Relaxed structures from a DFT study of Li on Ge's site in Ge (Fd-3m)

They can include metastable forms, forms that only their symmetry keeps from distorting, and reference structures, such as a clean host or a free molecule. Many lattices were held, and may come from another functional.

A supercell with the defect (63 Ge and 1 Li atoms, charge -1, net moment 2 μB), relaxed in r2SCAN:
64
Lattice="0 0 11.3609 0 -11.3609 0 11.3609 0 0" pbc="T T T"
Li 0.704 -10.656 0.713
Ge 6.386 -10.656 0.718
Ge 3.535 -7.825 0.689
Ge 9.237 -7.825 0.747
Ge 0.704 -4.975 0.718
Ge 6.384 -4.976 0.718
Ge 3.536 -2.125 0.747
Ge 9.235 -2.126 0.688
Ge 10.674 -9.263 2.11
Ge 4.95 -9.24 2.134
Ge 2.12 -6.41 2.135
Ge 7.801 -6.391 2.136
Ge 4.97 -3.56 2.136
Ge 10.649 -3.54 2.134
Ge 2.098 -0.688 2.11
Ge 7.821 -0.712 2.134
Ge 3.534 -10.684 3.548
Ge 9.236 -10.626 3.548
Ge 0.676 -7.826 3.549
Ge 0.734 -2.125 3.547
Ge 6.384 -7.822 3.552
Ge 3.538 -4.976 3.552
Ge 9.231 -4.974 3.552
Ge 6.387 -2.129 3.552
Ge 2.122 -9.239 4.964
Ge 7.801 -9.239 4.983
Ge 4.962 -6.399 4.975
Ge 10.647 -6.391 4.982
Ge 2.122 -3.56 4.983
Ge 7.809 -3.552 4.976
Ge 4.97 -0.713 4.982
Ge 10.65 -0.711 4.963
Ge 0.705 -10.656 6.398
Ge 6.385 -10.657 6.398
Ge 3.54 -7.821 6.397
Ge 9.231 -7.821 6.399
Ge 0.704 -4.976 6.397
Ge 6.385 -4.976 6.398
Ge 3.539 -2.129 6.398
Ge 9.232 -2.129 6.397
Ge 4.971 -9.238 7.813
Ge 10.65 -9.238 7.833
Ge 2.123 -6.39 7.813
Ge 7.809 -6.398 7.821
Ge 4.962 -3.552 7.821
Ge 10.648 -3.56 7.813
Ge 2.122 -0.711 7.833
Ge 7.801 -0.712 7.814
Ge 9.237 -10.684 9.248
Ge 3.537 -10.627 9.248
Ge 0.734 -7.824 9.248
Ge 6.387 -7.822 9.244
Ge 3.54 -4.975 9.244
Ge 9.231 -4.976 9.244
Ge 0.677 -2.127 9.247
Ge 6.385 -2.13 9.244
Ge 2.1 -9.261 10.683
Ge 7.822 -9.239 10.663
Ge 4.97 -6.391 10.661
Ge 10.65 -6.41 10.661
Ge 7.8 -3.561 10.661
Ge 2.122 -3.541 10.663
Ge 4.951 -0.712 10.662
Ge 10.671 -0.692 10.683

A supercell with the defect (215 Ge and 1 Li atoms, charge -1, net moment 2 μB), relaxed in r2SCAN:
216
Lattice="0 0 17.0413 0 -17.0413 0 17.0413 0 0" pbc="T T T"
Li 0.731 -16.353 0.689
Ge 6.379 -16.332 0.709
Ge 12.086 -16.331 0.711
Ge 3.536 -13.499 0.69
Ge 9.234 -13.494 0.711
Ge 0.709 -10.666 0.71
Ge 6.397 -10.646 0.713
Ge 12.065 -10.644 0.716
Ge 3.549 -7.81 0.71
Ge 9.232 -7.812 0.714
Ge 14.914 -7.813 0.711
Ge 0.712 -4.959 0.709
Ge 6.402 -4.982 0.71
Ge 12.067 -4.977 0.712
Ge 3.554 -2.133 0.74
Ge 9.231 -2.129 0.71
Ge 14.92 -2.116 0.69
Ge 14.927 -13.507 0.774
Ge 16.41 -14.989 2.052
Ge 4.954 -14.912 2.13
Ge 10.659 -14.91 2.131
Ge 2.113 -12.097 2.139
Ge 7.81 -12.072 2.132
Ge 13.484 -12.063 2.122
Ge 4.965 -9.233 2.132
Ge 10.647 -9.226 2.13
Ge 16.33 -9.238 2.131
Ge 2.126 -6.387 2.13
Ge 7.816 -6.395 2.13
Ge 13.492 -6.39 2.132
Ge 4.987 -3.566 2.126
Ge 10.653 -3.545 2.132
Ge 16.332 -3.534 2.13
Ge 2.128 -0.707 2.106
Ge 7.807 -0.705 2.13
Ge 13.517 -0.695 2.139
Ge 3.536 -16.351 3.542
Ge 9.234 -16.33 3.548
Ge 14.928 -16.268 3.534
Ge 0.645 -13.507 3.534
Ge 6.385 -13.496 3.546
Ge 3.54 -10.661 3.542
Ge 0.709 -7.813 3.548
Ge 6.389 -7.811 3.55
Ge 3.549 -4.965 3.549
Ge 9.231 -4.969 3.55
Ge 14.915 -4.965 3.546
Ge 0.73 -2.116 3.542
Ge 6.387 -2.128 3.549
Ge 12.081 -2.12 3.543
Ge 12.078 -13.489 3.553
Ge 9.232 -10.651 3.551
Ge 14.909 -10.658 3.553
Ge 12.071 -7.812 3.551
Ge 2.113 -14.902 4.945
Ge 16.321 -0.695 4.945
Ge 7.81 -14.91 4.97
Ge 13.484 -14.92 4.978
Ge 4.963 -12.074 4.967
Ge 10.651 -12.072 4.969
Ge 16.34 -12.063 4.979
Ge 2.127 -9.234 4.971
Ge 7.808 -9.232 4.97
Ge 13.492 -9.231 4.969
Ge 4.969 -6.39 4.97
Ge 10.651 -6.389 4.97
Ge 16.33 -6.39 4.97
Ge 2.126 -3.553 4.977
Ge 7.811 -3.548 4.97
Ge 13.493 -3.544 4.968
Ge 4.974 -0.705 4.977
Ge 10.655 -0.707 4.971
Ge 0.709 -16.331 6.375
Ge 6.397 -16.328 6.395
Ge 12.065 -16.325 6.397
Ge 3.54 -13.499 6.38
Ge 9.232 -13.49 6.39
Ge 14.909 -13.489 6.384
Ge 6.386 -10.654 6.387
Ge 12.073 -10.653 6.389
Ge 0.705 -10.644 6.397
Ge 3.548 -7.812 6.388
Ge 9.23 -7.811 6.39
Ge 14.911 -7.812 6.39
Ge 0.708 -4.977 6.395
Ge 6.389 -4.968 6.389
Ge 12.073 -4.968 6.388
Ge 3.547 -2.127 6.389
Ge 9.233 -2.128 6.388
Ge 14.918 -2.121 6.38
Ge 4.965 -14.909 7.808
Ge 10.647 -14.912 7.815
Ge 16.33 -14.91 7.803
Ge 2.127 -12.071 7.807
Ge 7.808 -12.071 7.809
Ge 13.492 -12.072 7.811
Ge 4.969 -9.231 7.81
Ge 10.651 -9.231 7.81
Ge 16.332 -9.227 7.815
Ge 2.133 -6.393 7.815
Ge 7.81 -6.389 7.811
Ge 13.491 -6.388 7.81
Ge 4.969 -3.549 7.811
Ge 10.651 -3.549 7.81
Ge 16.329 -3.545 7.808
Ge 2.124 -0.704 7.808
Ge 7.813 -0.712 7.815
Ge 13.491 -0.707 7.807
Ge 3.549 -16.331 9.231
Ge 9.232 -16.327 9.229
Ge 14.914 -16.33 9.228
Ge 0.709 -13.494 9.228
Ge 6.389 -13.492 9.23
Ge 12.071 -13.49 9.23
Ge 3.548 -10.653 9.229
Ge 9.23 -10.652 9.23
Ge 14.91 -10.651 9.23
Ge 0.706 -7.812 9.229
Ge 6.388 -7.81 9.231
Ge 12.072 -7.811 9.231
Ge 3.549 -4.968 9.231
Ge 9.23 -4.968 9.231
Ge 14.912 -4.969 9.23
Ge 0.71 -2.129 9.231
Ge 6.389 -2.129 9.231
Ge 12.074 -2.128 9.229
Ge 7.816 -14.911 10.646
Ge 2.132 -9.226 10.649
Ge 16.331 -6.396 10.646
Ge 10.647 -0.713 10.648
Ge 2.126 -14.911 10.655
Ge 13.492 -14.91 10.651
Ge 4.968 -12.071 10.651
Ge 10.651 -12.071 10.653
Ge 16.33 -12.072 10.651
Ge 7.81 -9.23 10.652
Ge 13.491 -9.232 10.653
Ge 4.969 -6.388 10.653
Ge 10.651 -6.389 10.652
Ge 2.129 -3.548 10.653
Ge 7.808 -3.549 10.654
Ge 13.491 -3.548 10.651
Ge 4.967 -0.709 10.653
Ge 16.332 -0.705 10.654
Ge 0.712 -16.332 12.082
Ge 6.402 -16.332 12.06
Ge 12.067 -16.329 12.065
Ge 3.549 -13.493 12.076
Ge 9.231 -13.492 12.072
Ge 14.915 -13.495 12.076
Ge 6.389 -10.653 12.073
Ge 12.073 -10.653 12.074
Ge 0.708 -10.646 12.064
Ge 3.549 -7.81 12.073
Ge 9.23 -7.81 12.073
Ge 14.912 -7.811 12.072
Ge 0.71 -4.982 12.059
Ge 6.387 -4.967 12.074
Ge 12.073 -4.968 12.073
Ge 3.544 -2.124 12.077
Ge 9.23 -2.129 12.073
Ge 14.913 -2.129 12.075
Ge 4.987 -14.915 13.476
Ge 10.653 -14.909 13.496
Ge 16.332 -14.912 13.507
Ge 2.125 -12.064 13.489
Ge 7.811 -12.071 13.493
Ge 13.493 -12.074 13.497
Ge 4.969 -9.23 13.493
Ge 10.651 -9.231 13.492
Ge 16.329 -9.233 13.496
Ge 2.129 -6.388 13.494
Ge 7.808 -6.388 13.492
Ge 13.491 -6.39 13.493
Ge 16.336 -3.567 13.475
Ge 4.965 -3.545 13.496
Ge 10.651 -3.548 13.493
Ge 2.13 -0.709 13.508
Ge 7.808 -0.709 13.494
Ge 13.485 -0.705 13.488
Ge 14.92 -16.351 14.925
Ge 3.554 -16.302 14.908
Ge 9.231 -16.331 14.913
Ge 0.73 -13.5 14.926
Ge 6.387 -13.492 14.913
Ge 12.081 -13.498 14.921
Ge 3.547 -10.652 14.915
Ge 9.233 -10.653 14.914
Ge 14.918 -10.661 14.92
Ge 0.71 -7.811 14.913
Ge 6.389 -7.81 14.913
Ge 12.074 -7.812 14.913
Ge 3.544 -4.965 14.917
Ge 9.23 -4.968 14.913
Ge 14.913 -4.966 14.912
Ge 0.681 -2.134 14.908
Ge 6.385 -2.125 14.917
Ge 12.073 -2.127 14.915
Ge 2.127 -14.935 16.334
Ge 7.807 -14.912 16.336
Ge 13.517 -14.902 16.347
Ge 4.974 -12.064 16.336
Ge 10.655 -12.071 16.334
Ge 16.321 -12.096 16.347
Ge 2.124 -9.233 16.338
Ge 7.813 -9.226 16.329
Ge 13.491 -9.234 16.334
Ge 4.968 -6.388 16.332
Ge 10.646 -6.393 16.329
Ge 16.332 -6.387 16.336
Ge 13.485 -3.553 16.336
Ge 2.13 -3.533 16.332
Ge 7.808 -3.547 16.332
Ge 4.954 -0.709 16.332
Ge 10.654 -0.704 16.338
Ge 16.356 -0.707 16.334

A supercell with the defect (63 Ge and 1 Li atoms, charge -1, net moment 2 μB), relaxed in HSE06 with r2SCAN's correction to the forces for the k-mesh:
64
Lattice="0 0 11.3504 0 -11.3504 0 11.3504 0 0" pbc="T T T"
Li 0.694 -10.631 0.716
Ge 6.386 -10.641 0.709
Ge 3.537 -7.815 0.685
Ge 9.228 -7.808 0.742
Ge 0.71 -4.966 0.709
Ge 6.384 -4.967 0.709
Ge 3.546 -2.126 0.728
Ge 9.233 -2.118 0.685
Ge 4.952 -9.224 2.126
Ge 10.661 -9.24 2.11
Ge 2.12 -6.398 2.127
Ge 7.795 -6.375 2.131
Ge 4.97 -3.551 2.128
Ge 10.643 -3.531 2.127
Ge 2.11 -0.69 2.096
Ge 7.818 -0.701 2.128
Ge 3.536 -10.665 3.534
Ge 9.229 -10.609 3.541
Ge 0.679 -7.809 3.541
Ge 6.383 -7.809 3.542
Ge 3.542 -4.969 3.539
Ge 9.228 -4.963 3.542
Ge 0.734 -2.115 3.534
Ge 6.389 -2.123 3.539
Ge 2.121 -9.223 4.953
Ge 7.795 -9.221 4.975
Ge 4.96 -6.386 4.965
Ge 10.639 -6.376 4.974
Ge 2.124 -3.549 4.968
Ge 7.805 -3.541 4.966
Ge 4.969 -0.706 4.967
Ge 10.642 -0.701 4.952
Ge 0.71 -10.641 6.384
Ge 6.385 -10.643 6.384
Ge 3.542 -7.811 6.382
Ge 9.228 -7.808 6.387
Ge 0.71 -4.966 6.384
Ge 6.386 -4.968 6.383
Ge 3.545 -2.126 6.379
Ge 9.231 -2.122 6.382
Ge 4.971 -9.223 7.799
Ge 10.644 -9.222 7.819
Ge 2.125 -6.382 7.801
Ge 7.804 -6.385 7.809
Ge 10.641 -3.552 7.799
Ge 4.963 -3.544 7.806
Ge 2.127 -0.707 7.813
Ge 7.801 -0.706 7.801
Ge 9.235 -10.665 9.233
Ge 3.546 -10.622 9.224
Ge 0.735 -7.815 9.235
Ge 6.388 -7.812 9.227
Ge 3.545 -4.97 9.224
Ge 9.23 -4.969 9.227
Ge 0.693 -2.128 9.222
Ge 6.388 -2.126 9.224
Ge 7.818 -9.222 10.649
Ge 4.969 -6.382 10.644
Ge 10.642 -6.397 10.649
Ge 7.8 -3.551 10.645
Ge 2.128 -3.538 10.644
Ge 4.957 -0.708 10.643
Ge 2.113 -9.253 10.659
Ge 10.67 -0.697 10.655

A supercell with the defect (63 Ge and 1 Li atoms, charge -1, net moment 2 μB), relaxed in PBEsol with r2SCAN's correction to the forces for the k-mesh:
64
Lattice="0 0 11.4023 0 -11.4023 0 11.4023 0 0" pbc="T T T"
Li 0.714 -10.696 0.705
Ge 6.419 -10.693 0.709
Ge 3.559 -7.851 0.67
Ge 9.28 -7.853 0.731
Ge 0.716 -4.99 0.71
Ge 6.414 -4.99 0.713
Ge 9.276 -2.134 0.669
Ge 3.54 -2.112 0.76
Ge 4.972 -9.271 2.13
Ge 10.726 -9.299 2.102
Ge 2.142 -6.431 2.129
Ge 7.839 -6.414 2.132
Ge 4.99 -3.564 2.134
Ge 10.696 -3.544 2.132
Ge 7.859 -0.718 2.13
Ge 2.075 -0.647 2.102
Ge 9.281 -10.671 3.548
Ge 0.696 -7.855 3.548
Ge 3.559 -10.731 3.55
Ge 6.417 -7.851 3.553
Ge 3.559 -4.989 3.558
Ge 9.275 -4.99 3.552
Ge 0.756 -2.131 3.551
Ge 6.416 -2.134 3.558
Ge 2.144 -9.273 4.972
Ge 7.839 -9.272 4.989
Ge 4.988 -6.42 4.983
Ge 10.695 -6.414 4.987
Ge 2.136 -3.569 4.998
Ge 7.845 -3.563 4.984
Ge 4.994 -0.712 4.997
Ge 10.699 -0.717 4.972
Ge 0.717 -10.692 6.413
Ge 6.415 -10.691 6.412
Ge 3.56 -7.844 6.414
Ge 9.275 -7.85 6.411
Ge 0.712 -4.991 6.411
Ge 6.413 -4.989 6.414
Ge 3.553 -2.128 6.42
Ge 9.27 -2.134 6.413
Ge 4.991 -9.27 7.838
Ge 2.136 -6.403 7.833
Ge 7.844 -6.419 7.838
Ge 4.983 -3.558 7.843
Ge 10.695 -3.566 7.837
Ge 7.829 -0.712 7.833
Ge 10.697 -9.268 7.857
Ge 2.132 -0.704 7.868
Ge 9.278 -10.732 9.268
Ge 3.54 -10.642 9.29
Ge 0.756 -7.85 9.271
Ge 6.415 -7.845 9.268
Ge 3.553 -4.981 9.274
Ge 9.269 -4.989 9.267
Ge 0.668 -2.115 9.287
Ge 6.406 -2.129 9.274
Ge 7.858 -9.272 10.684
Ge 4.994 -6.404 10.69
Ge 10.698 -6.429 10.684
Ge 7.827 -3.57 10.691
Ge 2.131 -3.534 10.698
Ge 4.962 -0.705 10.698
Ge 2.076 -9.3 10.755
Ge 10.724 -0.653 10.75
